Crystal record: Ba3Cr2MnO9 (C2)

The starting structure is that of BaMnO3 (R-3m), with the Mn on one of its sites replaced by Cr.

Method
VASP relaxed the atoms and the lattice in PBE+U, with PBE PAW potentials (O, Cr_pv, Mn_pv, Ba_sv_GW), a 520 eV cutoff, Gaussian smearing of 0.05 eV, U = 3.7 eV on Cr d, U = 3.9 eV on Mn d and 5×5×5 k-points along the computed cell's own vectors. r2SCAN was run once at that geometry, with no U, from the same starting spins. Its potential for Cr has the 3p shell in the core. The spins are collinear and spin–orbit coupling is left out, so no moment has an orbital part. An atom's moment is the part within a sphere round it, so the atoms' moments needn't add up to the cell's. In a test, such moments on V to Ni lay typically 0.2 to 0.4 μB from measured ordered moments. In a test, a search of spin orders like the one below ended with antiparallel spins for three in four known antiferromagnets, and with parallel ones for seven in eight ferromagnets.

Computing times, on virtual CPUs of a shared server
Method | k-points | Work | Runs | Total CPU time
PBE+U (VASP) | 5×5×5 | 1 cell of 15 atoms, relaxed | 14 | 13 h
r2SCAN (VASP) | 5×5×5 | 1 cell of 15 atoms, fixed geometry | 1 | 1.8 h
A total includes any relaxation, mostly from another method's geometry, and further runs for band edges, spin states, other properties or references, whose cells and meshes can differ.

The PBE+U formation energy is against the pure elements, each relaxed by the same method but with no U on Cr or Mn. It includes the fitted corrections of Wang et al. (2021) that the Materials Project uses: −0.687 eV for each O, −1.999 eV for each Cr and −1.668 eV for each Mn. In a test on known compounds, such values lay typically 0.05 eV per atom from measured enthalpies, and over 0.18 in one case of ten. It doesn't show whether the crystal is stable against other compounds.

Results
Net spin moment of the 15-atom cell: PBE+U gives 7.00 μB, r2SCAN gives 7.00 μB
Formation energy: PBE+U gives −2.567 eV/atom
Volume: PBE+U gives 13.58 Å³ per atom

In PBE+U the state given has parallel spins, and a gap at the computed k-points. Its spins started with sizes of 4 μB on Cr and 5 μB on Mn. The crystal was first relaxed from a start with parallel spins, and two other patterns of signs were then tried at that geometry. The first state was taken further. The nearest other had antiparallel spins that don't cancel, with a net moment of 3.00 μB for this cell, and lay 46 meV per atom of Cr or Mn above it. An order that wasn't tried may lie lower. While the symmetry was kept, the lowest of these states had partly filled d levels and no gap. So it was relaxed again with no symmetry, which lets the d orbitals fill otherwise. That lowered it by 16 meV per atom, and gave the structure and values here. The orders weren't compared again. Any distortions of under 0.02 Å were then averaged out. The crystal started in the space group R-3m and ended in C2. That change may belong to this one state at 0 K, and need not be seen in a sample.

Structure
The crystal is monoclinic (C2). Its 15-atom cell in fractional coordinates:
a, b, c = 5.77, 5.74, 7.797 Å; α, β, γ = 110.73°, 90°, 120.17°
O 0.518 0.5031 0.0029
O 0.0177 0.5025 0.0012
O 0.5088 0.0028 0.002
O 0.7069 0.4123 0.6762
O 0.7042 0.9712 0.6764
O 0.2572 0.9677 0.6765
O 0.2923 0.0379 0.3276
O 0.2975 0.5934 0.3279
O 0.7358 0.0345 0.3276
Cr 0.3779 0.7659 0.1424
Cr 0.6149 0.2398 0.8616
Mn 0.4971 0.0028 0.502
Ba 0.2125 0.4301 0.6488
Ba 0.7853 0.5756 0.3552
Ba 0.0013 0.0028 0.002

Spin moments in μB, in the same order of atoms:
PBE+U: −0.03 −0.03 −0.07 −0.06 −0.06 −0.04 −0.04 −0.06 −0.06 2.14 2.14 3.05 0.00 0.00 0.00
r2SCAN: −0.01 −0.01 −0.08 −0.03 −0.01 0.01 0.01 −0.03 −0.01 2.07 2.07 2.84 0.00 0.00 0.00